NaKS (F-43m)

This crystal was derived from NaLiS (F-43m) by replacing Li by K.

How was it computed?
Structure relaxed by r2SCAN in the program VASP. Also run on that structure: the hybrid HSE06 (Quantum ESPRESSO). Relaxed separately: PBEsol (Quantum ESPRESSO) and the machine-learned potential PET-OMAD-S.

Computing times, on virtual CPUs of a shared Intel Xeon server
Method | k-points | One run
r2SCAN (VASP) | 9×9×9 | not given
PBEsol (Quantum ESPRESSO) | 9×9×9 | 92 s on 1 CPU
rSCAN (Quantum ESPRESSO) | 9×9×9 | 3.4 min on 2 CPUs
HSE06 (Quantum ESPRESSO) | 5×5×5 | 3.2 min on 6 CPUs
PET-OMAD-S | n/a | under 1 s on 1 CPU
One run is the wall time to compute the 3-atom cell from scratch, at fixed geometry with those k-points, plus any analysis of its bands, orbitals and charges, which differs between methods.

The formation energy's elemental references include the S8 molecule.

Where are the atoms?
Cubic, F-43m (No. 216), with a = 7.026 Å
K 4b (0, 0, 1/2)
Na 4a (0, 0, 0)
S 4c (1/4, 1/4, 1/4)

What does the calculation predict?
Property | Method and value
Band gap (eV) | r2SCAN gives 2.86, HSE06 gives 3.28, PBEsol gives 2.35
Formation energy (eV/atom) | r2SCAN gives −1.204, PBEsol gives −1.027, PET-OMAD-S gives −1.028
Volume per atom (Å³) | r2SCAN gives 28.90, PBEsol gives 28.29, PET-OMAD-S gives 28.28
Mean static permittivity | PBEsol gives 7.2
Bulk modulus (GPa) | PBEsol gives 24, PET-OMAD-S gives 23
Harmonic-mean electron mass (m_e) | r2SCAN gives 0.347, PBEsol gives 0.320
Mean electronic permittivity | PBEsol gives 3.40
Shear modulus (GPa) | PBEsol gives 8, PET-OMAD-S gives 8
Debye temperature from elasticity (K) | PBEsol gives 235, PET-OMAD-S gives 233

In r2SCAN the gap is nearly direct; the valence edge is mainly S p; the conduction edge is mainly S s and Na s.

What has been measured?
A sample of this composition has been made, with a cell that fits Pnma (quoted by Materials Cloud entry 9971 (no authors or year given)).

What is known of its stability?
At 0 K, r2SCAN finds no imaginary vibration at the zone centre.